Computed properties of Hg4STe3 (Amm2)

This crystal was derived from Cd4STe3 (Amm2; itself made from CdTe by substitution) by replacing Cd by Hg.

Structure relaxed by r2SCAN in our DFT code. Relaxed separately: PBEsol (our DFT code).

Computing times, on virtual CPUs of a shared AMD EPYC server
Method | k-points | One run
r2SCAN (our DFT code) | 6×4×4 | 1.9 min on 1 CPU
PBEsol (our DFT code) | 6×4×4 | 51 s on 1 CPU
HSE06 (VASP) | 3×2×2 | not given
HISS+SOC (our DFT code) | 4×2×2 | 4.4 min on 6 CPUs
One run is the wall time to compute the 8-atom cell from scratch, at fixed geometry with those k-points, plus any analysis of its bands, orbitals and charges, which differs between methods. Semilocal runs correct the energies, forces and stresses of HISS+SOC (our DFT code) for a coarse k-mesh, and a single run's time leaves them out.

The formation energy's elemental references include the S8 molecule. For the thermal conductivity, force constants were fitted to randomly displaced supercells, with k-meshes of their own, for the phonons' Boltzmann equation with three-phonon, four-phonon and isotope scattering. The crystal is perfect, ordered and at its 0 K volume, and conduction and scattering by electrons are left out. With PBEsol, half of about 90 measured crystals came within a fifth and nine in ten within a factor of 1.7, not counting the softest and most anharmonic, for which no value is given. Heat that tunnels between modes is added, by Wigner's formula. Where a gap was too narrow for Born charges, long-range dipole forces are left out, which in tests changed a value by up to about 10%. Where vibrations are sensitive to thermal motion, as here, PBEsol has typically come out a sixth too low. A random alloy can conduct several times less than an ordered one, and tens of times less if its masses differ widely.

The crystal is orthorhombic (Amm2). Its primitive cell in POSCAR format:
Hg4STe3
1.0
4.5404 0 0
0 4.5506 6.3949
0 -4.5506 6.3949
S Hg Te
1 4 3
Direct
0 0.8776 0.8776
0 0.5276 0.9871
0.5 0.4977 0.4977
0.5 0.9901 0.9901
0 0.9871 0.5276
0.5 0.8748 0.3751
0 0.37 0.37
0.5 0.3751 0.8748

At 0 K, r2SCAN finds no imaginary vibration at the zone centre, though the machine-learned potential PET-OMAD-S finds a vibration that is very soft or unstable.

Property | Method and value
Formation energy (eV/atom) | r2SCAN gives −0.178, PBEsol gives −0.133
Volume per atom (Å³) | r2SCAN gives 33.03, PBEsol gives 32.10
Mean lattice thermal conductivity at 300 K (W/(m K)) | PBEsol gives 0.56
Bulk modulus (GPa) | PBEsol gives 44

It has no band gap in r2SCAN.